Relaxed structures: Pb3Sn2SeTe4

Films of Pb3Sn2SeTe4 with (100) faces were cut to different thicknesses. Each has the bulk's composition, and bare surfaces. Indices refer to the conventional cell of the ordered crystal (Imm2). The in-plane lattice was held at the bulk's, and all atoms relaxed.

Pb3Sn2SeTe4 (Imm2), relaxed in r2SCAN+rVV10:
{"group": "Imm2", "cell": {"a": 4.492, "b": 6.361, "c": 22.552}, "sites": [["Pb", "2b", 0, 0.5, 0.0113], ["Pb", "2b", 0, 0.5, 0.6003], ["Pb", "2b", 0, 0.5, 0.8043], ["Se", "2a", 0, 0, 0.6016], ["Sn", "2b", 0, 0.5, 0.1971], ["Sn", "2b", 0, 0.5, 0.3985], ["Te", "2a", 0, 0, 0.1975], ["Te", "2a", 0, 0, 0.403], ["Te", "2a", 0, 0, 0.7936], ["Te", "2a", 0, 0, 0.9928]]}

The (100) surface of Pb3Sn2SeTe4 (Imm2), 4.5 Å film, relaxed in r2SCAN:
20
Lattice="6.4026 0 0 0 22.8982 0 0 0 15.2316" pbc="T T F"
Te 3.201 2.177 6.583
Te 3.201 6.931 6.551
Te 3.201 11.554 6.59
Te 3.201 16.102 6.604
Sn 0 2.352 6.741
Sn 0 6.932 6.702
Pb 0 11.313 6.684
Pb 0 20.632 6.704
Pb 0 16.011 6.771
Se 3.201 20.489 6.801
Se 0 9.04 8.431
Pb 3.201 4.562 8.46
Pb 3.201 9.183 8.528
Sn 3.201 13.801 8.49
Sn 3.201 18.381 8.529
Pb 3.201 22.762 8.548
Te 0 0.105 8.641
Te 0 4.653 8.628
Te 0 13.626 8.648
Te 0 18.38 8.681

The (100) surface of Pb3Sn2SeTe4 (Imm2), 4.5 Å film, relaxed in PBEsol:
20
Lattice="6.3174 0 0 0 22.3306 0 0 0 15.2316" pbc="T T F"
Te 3.159 2.136 6.456
Te 3.159 6.768 6.47
Te 3.159 11.244 6.465
Te 3.159 15.704 6.491
Se 3.159 19.981 6.719
Sn 0 2.275 6.842
Sn 0 6.737 6.768
Pb 0 11.062 6.774
Pb 0 15.612 6.849
Pb 0 20.132 6.761
Pb 3.159 4.447 8.383
Sn 3.159 13.441 8.39
Se 0 8.816 8.512
Pb 3.159 8.967 8.47
Sn 3.159 17.903 8.464
Pb 3.159 22.227 8.458
Te 0 4.539 8.741
Te 0 0.079 8.766
Te 0 13.301 8.775
Te 0 17.933 8.762

The (100) surface of Pb3Sn2SeTe4 (Imm2), 4.5 Å film, relaxed in r2SCAN+rVV10:
20
Lattice="6.3605 0 0 0 22.553 0 0 0 15.2316" pbc="T T F"
Te 3.18 6.827 6.548
Te 3.18 2.13 6.577
Te 3.18 11.389 6.583
Te 3.18 15.865 6.579
Sn 0 2.329 6.734
Sn 0 6.821 6.702
Pb 0 11.132 6.667
Pb 0 20.33 6.689
Pb 0 15.763 6.759
Se 3.18 20.18 6.783
Se 0 8.903 8.448
Pb 3.18 4.486 8.472
Pb 3.18 9.053 8.543
Sn 3.18 13.606 8.497
Sn 3.18 18.097 8.529
Te 0 0.113 8.649
Pb 3.18 22.408 8.564
Te 0 4.588 8.652
Te 0 13.406 8.655
Te 0 18.104 8.684

The (100) surface of Pb3Sn2SeTe4 (Imm2), 6.7 Å film, relaxed in r2SCAN:
30
Lattice="6.4026 0 0 0 22.8982 0 0 0 17.4632" pbc="T T F"
Te 3.201 2.235 6.51
Te 3.201 6.937 6.475
Pb 0 15.922 6.491
Pb 0 11.305 6.615
Te 3.201 11.649 6.553
Sn 0 2.373 6.743
Sn 0 7.088 6.71
Te 3.201 16.026 6.66
Pb 0 20.547 6.675
Se 3.201 20.378 6.767
Te 0 0.017 8.732
Pb 3.201 4.628 8.732
Te 0 4.721 8.732
Se 0 9.123 8.732
Pb 3.201 9.151 8.732
Te 0 13.694 8.732
Sn 3.201 13.733 8.732
Te 0 18.221 8.732
Sn 3.201 18.44 8.732
Pb 3.201 22.826 8.732
Sn 0 2.373 10.72
Se 3.201 20.378 10.696
Sn 0 7.088 10.753
Pb 0 11.305 10.848
Te 3.201 16.026 10.804
Pb 0 20.547 10.788
Te 3.201 11.649 10.911
Te 3.201 2.235 10.953
Te 3.201 6.937 10.988
Pb 0 15.922 10.972

The (100) surface of Pb3Sn2SeTe4 (Imm2), 6.7 Å film, relaxed in PBEsol:
30
Lattice="6.3174 0 0 0 22.3306 0 0 0 17.4632" pbc="T T F"
Te 3.159 2.182 6.524
Te 3.159 6.774 6.472
Pb 0 11.011 6.549
Te 3.159 11.336 6.546
Pb 0 15.454 6.465
Sn 0 7 6.687
Te 3.159 15.599 6.671
Sn 0 2.398 6.762
Se 3.159 19.86 6.774
Pb 0 20.018 6.752
Te 0 0.072 8.732
Pb 3.159 4.527 8.732
Te 0 4.721 8.732
Se 0 8.99 8.732
Pb 3.159 8.954 8.732
Te 0 13.289 8.732
Sn 3.159 13.361 8.732
Te 0 17.644 8.732
Sn 3.159 17.918 8.732
Pb 3.159 22.219 8.732
Sn 0 2.398 10.701
Se 3.159 19.86 10.689
Pb 0 20.018 10.711
Sn 0 7 10.776
Te 3.159 15.599 10.792
Te 3.159 2.182 10.94
Pb 0 11.011 10.914
Te 3.159 11.336 10.917
Te 3.159 6.774 10.991
Pb 0 15.454 10.999

The (100) surface of Pb3Sn2SeTe4 (Imm2), 6.7 Å film, relaxed in r2SCAN+rVV10:
30
Lattice="6.3605 0 0 0 22.553 0 0 0 17.4632" pbc="T T F"
Te 3.18 2.193 6.5
Te 3.18 6.827 6.466
Te 3.18 11.462 6.545
Pb 0 15.66 6.473
Pb 0 11.116 6.581
Sn 0 2.381 6.735
Sn 0 7.013 6.678
Te 3.18 15.779 6.664
Pb 0 20.241 6.682
Se 3.18 20.068 6.766
Te 0 0.045 8.732
Pb 3.18 4.558 8.732
Te 0 4.702 8.732
Se 0 9.009 8.732
Pb 3.18 9.015 8.732
Te 0 13.46 8.732
Sn 3.18 13.509 8.732
Te 0 17.915 8.732
Sn 3.18 18.139 8.732
Pb 3.18 22.464 8.732
Sn 0 2.381 10.728
Se 3.18 20.068 10.697
Sn 0 7.013 10.785
Te 3.18 15.779 10.8
Pb 0 20.241 10.781
Pb 0 11.116 10.883
Te 3.18 11.462 10.919
Te 3.18 2.193 10.963
Te 3.18 6.827 10.997
Pb 0 15.66 10.99

The (100) surface of Pb3Sn2SeTe4 (Imm2), 8.9 Å film, relaxed in r2SCAN:
40
Lattice="6.4026 0 0 0 22.8982 0 0 0 19.6948" pbc="T T F"
Te 3.201 2.166 6.397
Te 3.201 6.891 6.389
Te 3.201 11.55 6.381
Te 3.201 16.128 6.429
Pb 0 16.032 6.628
Se 3.201 20.517 6.625
Pb 0 20.669 6.598
Sn 0 2.342 6.675
Sn 0 6.929 6.729
Pb 0 11.271 6.663
Pb 3.201 4.526 8.348
Sn 3.201 13.79 8.309
Pb 3.201 9.151 8.394
Sn 3.201 18.423 8.374
Pb 3.201 22.795 8.43
Se 0 9.048 8.503
Te 0 0.088 8.601
Te 0 4.603 8.622
Te 0 13.681 8.561
Te 0 18.38 8.577
Te 3.201 2.232 11.134
Te 3.201 6.931 11.118
Te 3.201 11.537 11.093
Te 3.201 16.052 11.073
Se 3.201 20.497 11.191
Sn 0 6.974 11.321
Pb 0 11.346 11.264
Pb 0 15.976 11.347
Pb 0 20.6 11.301
Sn 0 2.341 11.386
Sn 3.201 13.791 13.02
Sn 3.201 18.378 12.966
Pb 3.201 22.72 13.032
Pb 3.201 4.583 13.067
Se 0 9.068 13.07
Pb 3.201 9.22 13.097
Te 0 0.101 13.314
Te 0 4.679 13.266
Te 0 13.615 13.298
Te 0 18.34 13.305

The (100) surface of Pb3Sn2SeTe4 (Imm2), 8.9 Å film, relaxed in PBEsol:
40
Lattice="6.3174 0 0 0 22.3306 0 0 0 19.6948" pbc="T T F"
Te 3.159 2.107 6.379
Te 3.159 6.73 6.374
Te 3.159 11.275 6.378
Te 3.159 15.738 6.458
Se 3.159 20 6.619
Pb 0 15.629 6.713
Pb 0 20.153 6.702
Sn 0 2.278 6.777
Sn 0 6.757 6.835
Pb 0 10.992 6.781
Pb 3.159 4.419 8.353
Pb 3.159 8.939 8.412
Sn 3.159 13.449 8.356
Sn 3.159 17.967 8.434
Pb 3.159 22.222 8.438
Te 0 0.088 8.737
Se 0 8.819 8.66
Te 0 13.35 8.688
Te 0 17.905 8.694
Te 0 4.489 8.757
Te 3.159 15.654 10.937
Te 3.159 2.184 11.007
Te 3.159 6.74 11.001
Te 3.159 11.253 10.957
Se 3.159 19.984 11.035
Sn 0 2.284 11.339
Sn 0 6.802 11.26
Pb 0 11.056 11.257
Pb 0 15.585 11.342
Pb 0 20.104 11.283
Sn 3.159 13.443 12.918
Sn 3.159 17.922 12.859
Pb 3.159 22.158 12.914
Pb 3.159 4.464 12.982
Pb 3.159 8.988 12.992
Se 0 8.835 13.075
Te 0 4.573 13.237
Te 0 0.109 13.317
Te 0 13.272 13.316
Te 0 17.895 13.321

The (100) surface of Pb3Sn2SeTe4 (Imm2), 8.9 Å film, relaxed in r2SCAN+rVV10:
40
Lattice="6.3605 0 0 0 22.553 0 0 0 19.6948" pbc="T T F"
Te 3.18 2.124 6.406
Te 3.18 6.79 6.394
Te 3.18 11.382 6.38
Te 3.18 15.89 6.438
Pb 0 15.787 6.635
Se 3.18 20.206 6.625
Pb 0 20.364 6.62
Sn 0 2.314 6.7
Pb 0 11.089 6.687
Sn 0 6.825 6.762
Sn 3.18 13.584 8.334
Pb 3.18 4.458 8.373
Pb 3.18 9.021 8.418
Sn 3.18 18.145 8.401
Pb 3.18 22.44 8.46
Te 0 0.095 8.648
Se 0 8.91 8.567
Te 0 13.474 8.595
Te 0 18.095 8.611
Te 0 4.538 8.676
Te 3.18 11.371 11.047
Te 3.18 15.814 11.018
Te 3.18 2.197 11.1
Te 3.18 6.818 11.084
Se 3.18 20.187 11.128
Pb 0 11.164 11.235
Sn 0 6.868 11.294
Pb 0 15.735 11.322
Pb 0 20.298 11.277
Sn 0 2.307 11.361
Sn 3.18 18.102 12.933
Sn 3.18 13.59 12.995
Pb 3.18 22.366 13.008
Pb 3.18 4.51 13.06
Se 0 8.93 13.07
Pb 3.18 9.087 13.075
Te 0 0.106 13.314
Te 0 4.614 13.256
Te 0 13.4 13.288
Te 0 18.066 13.301
